Relaxed structures: In2BiSbTe4

In In2BiSbTe4, every Te atom was replaced by S or Se. Each began in the structure of In2BiSbTe4, and the atoms and the lattice relaxed within its symmetry.

In2BiSbTe4 (P2/m), relaxed in r2SCAN+SOC (our DFT code):
{"group": "P2/m", "cell": {"a": 7.816, "b": 4.497, "c": 7.821, "beta": 109.33}, "sites": [["Bi", "1a", 0, 0, 0], ["In", "1e", 0.5, 0.5, 0], ["In", "1g", 0.5, 0, 0.5], ["Sb", "1f", 0, 0.5, 0.5], ["Te", "2m", 0.2447, 0, 0.7408], ["Te", "2n", 0.2503, 0.5, 0.2571]]}

In2BiSbTe4 (P2/m), relaxed in HISS (our DFT code):
{"group": "P2/m", "cell": {"a": 7.77, "b": 4.478, "c": 7.96, "beta": 108.9}, "sites": [["Bi", "1a", 0, 0, 0], ["In", "1f", 0, 0.5, 0.5], ["In", "1g", 0.5, 0, 0.5], ["Sb", "1e", 0.5, 0.5, 0], ["Te", "2m", 0.2608, 0, 0.769], ["Te", "2n", 0.2491, 0.5, 0.2338]]}

In2BiSbS4 (P2/m), unstable to distortion according to a learned potential, relaxed in PBEsol (our DFT code):
{"group": "P2/m", "cell": {"a": 6.993, "b": 4.037, "c": 7.234, "beta": 108.74}, "sites": [["Bi", "1a", 0, 0, 0], ["In", "1f", 0, 0.5, 0.5], ["In", "1g", 0.5, 0, 0.5], ["S", "2m", 0.2625, 0, 0.7711], ["S", "2n", 0.2494, 0.5, 0.2327], ["Sb", "1e", 0.5, 0.5, 0]]}

In2BiSbS4 (P2/m), unstable to distortion according to a learned potential, relaxed in r2SCAN+SOC (our DFT code):
{"group": "P2/m", "cell": {"a": 7.074, "b": 4.084, "c": 7.167, "beta": 109.17}, "sites": [["Bi", "1a", 0, 0, 0], ["In", "1e", 0.5, 0.5, 0], ["In", "1g", 0.5, 0, 0.5], ["S", "2m", 0.2381, 0, 0.7315], ["S", "2n", 0.2495, 0.5, 0.2644], ["Sb", "1f", 0, 0.5, 0.5]]}

In2BiSbS4 (P2/m), unstable to distortion according to a learned potential, relaxed in HISS (our DFT code):
{"group": "P2/m", "cell": {"a": 7.015, "b": 4.035, "c": 7.706, "beta": 107.63}, "sites": [["Bi", "1a", 0, 0, 0], ["In", "1f", 0, 0.5, 0.5], ["In", "1g", 0.5, 0, 0.5], ["S", "2m", 0.2692, 0, 0.7938], ["S", "2n", 0.2419, 0.5, 0.2115], ["Sb", "1e", 0.5, 0.5, 0]]}

In2BiSbS4 (P2/m), unstable to distortion according to a learned potential, relaxed in HSE06 (our DFT code):
{"group": "P2/m", "cell": {"a": 7.05, "b": 4.075, "c": 7.601, "beta": 108.04}, "sites": [["Bi", "1a", 0, 0, 0], ["In", "1f", 0, 0.5, 0.5], ["In", "1g", 0.5, 0, 0.5], ["S", "2m", 0.2693, 0, 0.7903], ["S", "2n", 0.2437, 0.5, 0.2151], ["Sb", "1e", 0.5, 0.5, 0]]}

In2BiSbS4 (P2/m), unstable to distortion according to a learned potential, relaxed in LDA (CP2K):
{"group": "P2/m", "cell": {"a": 6.961, "b": 4.019, "c": 7.098, "beta": 109.0}, "sites": [["Bi", "1a", 0, 0, 0], ["In", "1f", 0, 0.5, 0.5], ["In", "1g", 0.5, 0, 0.5], ["S", "2m", 0.2599, 0, 0.7637], ["S", "2n", 0.2514, 0.5, 0.24], ["Sb", "1e", 0.5, 0.5, 0]]}

In2BiSbSe4 (P2/m), relaxed in PBEsol (our DFT code):
{"group": "P2/m", "cell": {"a": 7.278, "b": 4.19, "c": 7.419, "beta": 108.97}, "sites": [["Bi", "1a", 0, 0, 0], ["In", "1f", 0, 0.5, 0.5], ["In", "1g", 0.5, 0, 0.5], ["Sb", "1e", 0.5, 0.5, 0], ["Se", "2m", 0.2593, 0, 0.7649], ["Se", "2n", 0.251, 0.5, 0.2383]]}

In2BiSbSe4 (P2/m), relaxed in SOGGA (VASP):
{"group": "P2/m", "cell": {"a": 7.238, "b": 4.164, "c": 7.354, "beta": 109.0}, "sites": [["Bi", "1a", 0, 0, 0], ["In", "1f", 0, 0.5, 0.5], ["In", "1g", 0.5, 0, 0.5], ["Sb", "1e", 0.5, 0.5, 0], ["Se", "2m", 0.2587, 0, 0.7626], ["Se", "2n", 0.2522, 0.5, 0.2409]]}

In2BiSbSe4 (P2/m), relaxed in r2SCAN+SOC (our DFT code):
{"group": "P2/m", "cell": {"a": 7.39, "b": 4.231, "c": 7.395, "beta": 109.21}, "sites": [["Bi", "1a", 0, 0, 0], ["In", "1e", 0.5, 0.5, 0], ["In", "1g", 0.5, 0, 0.5], ["Sb", "1f", 0, 0.5, 0.5], ["Se", "2m", 0.2403, 0, 0.7377], ["Se", "2n", 0.248, 0.5, 0.2594]]}

In2BiSbSe4 (P2/m), relaxed in HISS (our DFT code):
{"group": "P2/m", "cell": {"a": 7.293, "b": 4.21, "c": 7.601, "beta": 108.62}, "sites": [["Bi", "1a", 0, 0, 0], ["In", "1f", 0, 0.5, 0.5], ["In", "1g", 0.5, 0, 0.5], ["Sb", "1e", 0.5, 0.5, 0], ["Se", "2m", 0.2628, 0, 0.7742], ["Se", "2n", 0.2478, 0.5, 0.2289]]}

In2BiSbSe4 (P2/m), relaxed in HSE06 (our DFT code):
{"group": "P2/m", "cell": {"a": 7.311, "b": 4.221, "c": 7.624, "beta": 108.65}, "sites": [["Bi", "1a", 0, 0, 0], ["In", "1f", 0, 0.5, 0.5], ["In", "1g", 0.5, 0, 0.5], ["Sb", "1e", 0.5, 0.5, 0], ["Se", "2m", 0.2624, 0, 0.7737], ["Se", "2n", 0.2481, 0.5, 0.2293]]}

In2BiSbSe4 (P2/m), relaxed in LDA (CP2K):
{"group": "P2/m", "cell": {"a": 7.236, "b": 4.164, "c": 7.32, "beta": 109.1}, "sites": [["Bi", "1a", 0, 0, 0], ["In", "1f", 0, 0.5, 0.5], ["In", "1g", 0.5, 0, 0.5], ["Sb", "1e", 0.5, 0.5, 0], ["Se", "2m", 0.2573, 0, 0.7602], ["Se", "2n", 0.2521, 0.5, 0.2428]]}
